VSnS4 (P-3m1)

This crystal was modelled from TiSnS4 (P-3m1; itself made from SnS2 by substitution) by replacing Ti by V.

How was it computed?
Structure relaxed by PBE+D3(BJ) in our DFT code.

Computing times, on virtual CPUs of a shared Intel Xeon (Granite Rapids) server
Method | k-points | One run
PBE+D3(BJ) (our DFT code) | 12×12×3 | 58 s on 1 CPU
r2SCAN (our DFT code) | 12×12×3 | 2.2 min on 1 CPU
HSE06 (our DFT code) | 7×7×2 | 5.6 min on 2 CPUs
One run is the wall time to compute the 6-atom cell from scratch, at fixed geometry with those k-points, plus any analysis of its bands, orbitals and charges, which differs between methods.

A machine-learned potential finds that this structure, once disturbed, distorts and gains at least 10 meV per atom. The density of states is a broadened average over interpolated bands, and can be 20% or more from the value at the Fermi level itself. The orbitals' densities at the program's own Fermi level add up to more than the PBE+D3(BJ) density of states. Two such values in three are over 10% too low, and some by half. The formation energy's elemental references include the S8 molecule. Bulk VSnS4 was computed with parallel spins. At its relaxed geometry under PBE+D3(BJ), the lower of two antiparallel starts ends within 15 meV per magnetic atom, so the true order is left open.

Where are the atoms?
The crystal is trigonal (P-3m1). Its primitive cell in fractional coordinates:
a, b, c = 3.476, 3.476, 11.271 Å; α, β, γ = 90°, 90°, 120°
S 0.3333 0.6667 0.1372
S 0.6667 0.3333 0.3818
S 0.3333 0.6667 0.6182
S 0.6667 0.3333 0.8628
V 0 0 0.5
Sn 0 0 0

What does the calculation predict?
Property | PBE+D3(BJ)
Formation energy (eV/atom) | −0.665
Spin moment per atom (μB) | 0.17
Volume per atom (Å³) | 19.65
Bulk modulus (GPa) | 41
Density of states at E_F (states/eV per atom) | 0.30
Shear modulus (GPa) | 25
Highest phonon at Γ (cm⁻¹) | 378

It has no band gap in PBE+D3(BJ), and the states at the Fermi level are mainly V d. Local-orbital vdW-DF in the program SIESTA disagrees on the volume per atom, giving 22.58 Å³.

What is known of its stability?
At 0 K, PBE+D3(BJ) finds it unstable, with imaginary vibration at the zone centre (down to 134i cm⁻¹).